Relaxed structures: LiCl

Films of LiCl were cut with (10-10) or (11-20) faces. Each has the bulk's composition, and bare surfaces. The in-plane lattice was held at the bulk's, and all atoms relaxed.

LiCl (P63mc), relaxed in PBE (GPAW):
{"group": "P6_3mc", "cell": {"a": 3.934, "c": 6.284}, "sites": [["Cl", "2b", "1/3", "2/3", 0.6213], ["Li", "2b", "1/3", "2/3", 0.0027]]}

The (10-10) surface of LiCl (P63mc), 13.6 Å film, relaxed in PBE (GPAW):
16
Lattice="3.9332 0 0 0 6.2854 0 0 0 24.3258" pbc="T T F"
Cl 1.967 2.402 6.421
Li 1.967 0.185 6.848
Li 0 3.075 7.503
Cl 0 5.506 7.642
Cl 0 2.341 9.848
Li 0 6.239 9.944
Li 1.967 3.076 10.984
Cl 1.967 5.481 11.053
Cl 1.967 2.338 13.273
Li 1.967 6.219 13.342
Li 0 3.097 14.381
Cl 0 5.485 14.478
Cl 0 2.365 16.684
Li 0 6.219 16.823
Li 1.967 3.33 17.477
Cl 1.967 5.547 17.905

The (11-20) surface of LiCl (P63mc), 13.7 Å film, relaxed in PBE (GPAW):
28
Lattice="6.2854 0 0 0 6.8125 0 0 0 24.7701" pbc="T T F"
Cl 2.38 1.187 6.424
Cl 5.523 5.625 6.424
Li 0.132 0.899 6.75
Li 3.274 5.913 6.75
Cl 5.498 2.248 8.441
Li 3.088 2.282 8.379
Li 6.231 4.53 8.379
Cl 2.356 4.565 8.441
Cl 2.357 1.147 10.396
Li 6.241 1.131 10.426
Li 3.098 5.682 10.426
Cl 5.499 5.666 10.396
Li 3.089 2.267 12.385
Cl 5.491 2.268 12.385
Cl 2.348 4.544 12.385
Li 6.231 4.546 12.385
Li 6.241 1.131 14.344
Li 3.098 5.682 14.344
Cl 2.357 1.147 14.375
Cl 5.499 5.666 14.375
Cl 5.498 2.248 16.33
Cl 2.356 4.565 16.33
Li 3.088 2.282 16.391
Li 6.231 4.53 16.391
Li 0.132 0.899 18.02
Li 3.274 5.913 18.02
Cl 2.38 1.187 18.347
Cl 5.523 5.625 18.347
